Relaxed structures: ZrTaS4

One point defect at a time was put into a sheet of ZrTaS4: S-on-Ta antisite; Zr vacancy. The perfect cell has 36 atoms. Its lattice was held, and the atoms relaxed.

A sheet of ZrTaS4, relaxed in PBEsol (GPAW):
36
Lattice="10.3553 6.0165 0 -10.3553 6.0165 0 0 0 16.0521" pbc="T T F"
S -3.452 2.057 6.53
S 0 2.057 6.53
S 3.452 2.057 6.53
S -5.178 4.943 6.51
S -1.726 4.943 6.51
S 1.726 4.943 6.51
S 5.178 4.943 6.51
S -3.452 8.074 6.53
S 0 8.074 6.53
S 3.452 8.074 6.53
S -1.726 10.959 6.51
S 1.726 10.959 6.51
Zr 0 0 8.026
Ta -5.178 3.008 8.026
Ta -1.726 3.008 8.026
Ta 1.726 3.008 8.026
Ta 5.178 3.008 8.026
Zr -6.904 6.017 8.026
Zr -3.452 6.017 8.026
Zr 0 6.017 8.026
Zr 3.452 6.017 8.026
Zr 6.904 6.017 8.026
Ta -1.726 9.025 8.026
Ta 1.726 9.025 8.026
S -1.726 1.074 9.542
S 1.726 1.074 9.542
S -3.452 3.959 9.522
S 0 3.959 9.522
S 3.452 3.959 9.522
S -5.178 7.09 9.542
S -1.726 7.09 9.542
S 1.726 7.09 9.542
S 5.178 7.09 9.542
S -3.452 9.976 9.522
S 0 9.976 9.522
S 3.452 9.976 9.522

A neutral S-on-Ta antisite in a sheet of ZrTaS4, 36-atom cell, relaxed in PBEsol (GPAW):
36
Lattice="10.3553 6.0165 0 -10.3553 6.0165 0 0 0 16.0521" pbc="T T F"
S -3.466 2.05 6.506
S -1.765 4.94 6.496
S 5.216 4.94 6.496
S -5.194 4.953 6.511
S -3.437 8.067 6.506
S 0.004 8.093 6.504
S 3.448 8.093 6.504
S -1.709 10.97 6.511
S 1.726 10.972 6.547
S 1.726 4.861 6.593
S 0.044 2.103 6.678
S 3.408 2.103 6.678
Ta -1.834 3.008 8.026
S 1.726 3.008 8.026
Zr -3.452 6.017 8.026
Zr -0.026 6.043 7.982
Zr 3.478 6.043 7.982
Zr 6.904 6.017 8.026
Ta -5.07 9.025 8.026
Ta -1.701 9.025 8.026
Ta 1.726 9.025 8.026
Ta 5.152 9.025 8.026
Zr -6.877 5.99 8.07
Zr -0.026 12.006 8.07
S 0.044 3.914 9.374
S 3.408 3.914 9.374
S 1.726 1.156 9.459
S -3.466 3.967 9.546
S -1.709 7.08 9.541
S 1.726 7.078 9.505
S 5.161 7.08 9.541
S -3.437 9.983 9.546
S 0.004 9.957 9.548
S 3.448 9.957 9.548
S -1.765 1.076 9.556
S -5.139 7.093 9.556

A neutral Zr vacancy in a sheet of ZrTaS4, 36-atom cell, relaxed in PBEsol (GPAW):
35
Lattice="10.3553 6.0165 0 -10.3553 6.0165 0 0 0 16.0521" pbc="T T F"
S -5.201 4.935 6.548
S 5.201 4.935 6.548
S -1.731 4.955 6.545
S 1.731 4.955 6.545
S -3.482 8.064 6.548
S 0 8.051 6.514
S 3.482 8.064 6.548
S -1.704 10.931 6.537
S 1.704 10.931 6.537
S -3.427 2.062 6.553
S 0 2.093 6.589
S 3.427 2.062 6.553
Ta -5.178 3.008 8.026
Ta 5.178 3.008 8.026
Zr -7.032 6.017 8.026
Zr -3.446 6.017 8.026
Zr 0 6.017 8.026
Zr 3.446 6.017 8.026
Zr 7.032 6.017 8.026
Ta -1.656 9.119 7.985
Ta 1.656 9.119 7.985
Ta -1.656 2.914 8.067
Ta 1.656 2.914 8.067
S -1.704 1.102 9.515
S 1.704 1.102 9.515
S -3.482 3.969 9.505
S 0 3.982 9.538
S 3.482 3.969 9.505
S -5.201 7.098 9.504
S -1.731 7.079 9.507
S 1.731 7.079 9.507
S 5.201 7.098 9.504
S 0 9.94 9.463
S -3.427 9.971 9.499
S 3.427 9.971 9.499
